Relaxed structures: GeBiSbSe4

In GeBiSbSe4, every Bi atom was replaced by Sc, As or In. Each began in the structure of GeBiSbSe4, and the atoms and the lattice relaxed within its symmetry.

GeBiSbSe4 (R3m), relaxed in PBE+D3(BJ) (VASP):
{"group": "R3m", "cell": {"a": 3.854, "c": 39.537}, "sites": [["Bi", "3a", 0, 0, 0.1349], ["Ge", "3a", 0, 0, 0.9993], ["Sb", "3a", 0, 0, 0.8681], ["Se", "3a", 0, 0, 0.2939], ["Se", "3a", 0, 0, 0.4227], ["Se", "3a", 0, 0, 0.5782], ["Se", "3a", 0, 0, 0.7029]]}

GeInSbSe4 (R3m), held on the lattice of GeBiSbSe4, relaxed in PBE+D3(BJ) (VASP):
{"group": "R3m", "cell": {"a": 3.854, "c": 39.542}, "sites": [["Ge", "3a", 0, 0, 0.0012], ["In", "3a", 0, 0, 0.8623], ["Sb", "3a", 0, 0, 0.1376], ["Se", "3a", 0, 0, 0.2986], ["Se", "3a", 0, 0, 0.4296], ["Se", "3a", 0, 0, 0.5649], ["Se", "3a", 0, 0, 0.7059]]}
